Monoclinic RbBe2F5 from first principles

The starting structure is Materials Project mp-696736.

Method
Structure relaxed by r2SCAN in our DFT code. Also run on that structure: the hybrid HSE06 (VASP). Relaxed separately: PBEsol (our DFT code) and the machine-learned potential PET-MAD-S 1.6+D3(BJ).

Computing times, on virtual CPUs of a shared AMD EPYC server
Method | k-points | One run
r2SCAN (our DFT code) | 7×7×4 | 48 s on 1 CPU
PBEsol (our DFT code) | 7×7×4 | 32 s on 1 CPU
r2SCAN+D4 (our DFT code) | 7×7×4 | 29 s on 1 CPU
TASK (VASP) | 7×7×4 | not given
HSE06 (VASP) | 4×4×2 | not given
PBEsol0 (our DFT code) | 4×4×2 | 42 s on 1 CPU
HSE06+BSE (VASP) | 5×5×3 | not given
PET-MAD-S 1.6+D3(BJ) | n/a | under 1 s on 1 CPU
One run is the wall time to compute the 8-atom cell from scratch, at fixed geometry with those k-points, plus any analysis of its bands, orbitals and charges, which differs between methods. The time of a method with +BSE in its name includes its semilocal bands and screening, but not the run whose gap it borrows.

Properties
Property | r2SCAN | HSE06 | PBEsol | PET-MAD-S 1.6+D3(BJ)
Band gap (eV) | 8.22 | 9.61 | 7.24 | n/a
Formation energy (eV/atom) | −3.437 | n/a | −3.195 | −3.460
Volume per atom (Å³) | 14.04 | n/a | 14.43 | 13.55
Mean static permittivity | 4.5 | n/a | 5.1 | n/a
Bulk modulus (GPa) | n/a | n/a | 18 | 24
Harmonic-mean electron mass (m_e) | 0.584 | n/a | 0.587 | n/a
Mean electronic permittivity | 1.84 | n/a | 1.88 | n/a
Shear modulus (GPa) | n/a | n/a | 13 | 17

In r2SCAN the gap is nearly direct; the valence edge is mainly F p. Excitons were added by the Bethe-Salpeter equation (HSE06+BSE, in VASP), on PBEsol bands moved rigidly to the gap of HSE06. In tests, such excitons' binding energies lay up to 35% above those of published calculations. The ions are held still. In a polar crystal their screening weakens the real binding, at times severalfold if it is well under 1 eV. The equation's k-mesh and limited bands can put its refractive index 5% off, or 10% near the absorption edge. HSE06's gap is often 1 to 3 eV too narrow in a wide-gap crystal, and about 1 eV in a thin film, which puts the excitons too low by as much, and an index up to 15% too high. In HSE06+BSE, the lowest direct exciton's binding energy is 1.95 eV, the lowest bright exciton's energy is 7.66 eV and the mean refractive index at 589 nm is 1.42. The binding energy counts from the smallest direct gap, and that exciton is bright.

Stability
At 0 K, r2SCAN finds no imaginary vibration at the zone centre.

Structure
The crystal is monoclinic (C2). Its primitive cell in extended XYZ format, in Å:
8
Lattice="-4.4754 0 0 2.2377 4.0922 0.0332 0 -0.4592 -6.1374" pbc="T T T"
Be 0.229 2.615 -2.496
Be -2.009 1.153 -3.594
F -1.321 -0.162 -3.061
F -0.232 2.749 -1.087
F -0.924 2.286 -3.501
F -2.47 1.019 -5.003
F -3.162 1.482 -2.588
Rb -0.145 -0.392 -6.13

Rb has 6 F at 2.81 to 2.94 Å; Be has 4 F at 1.49 to 1.58 Å.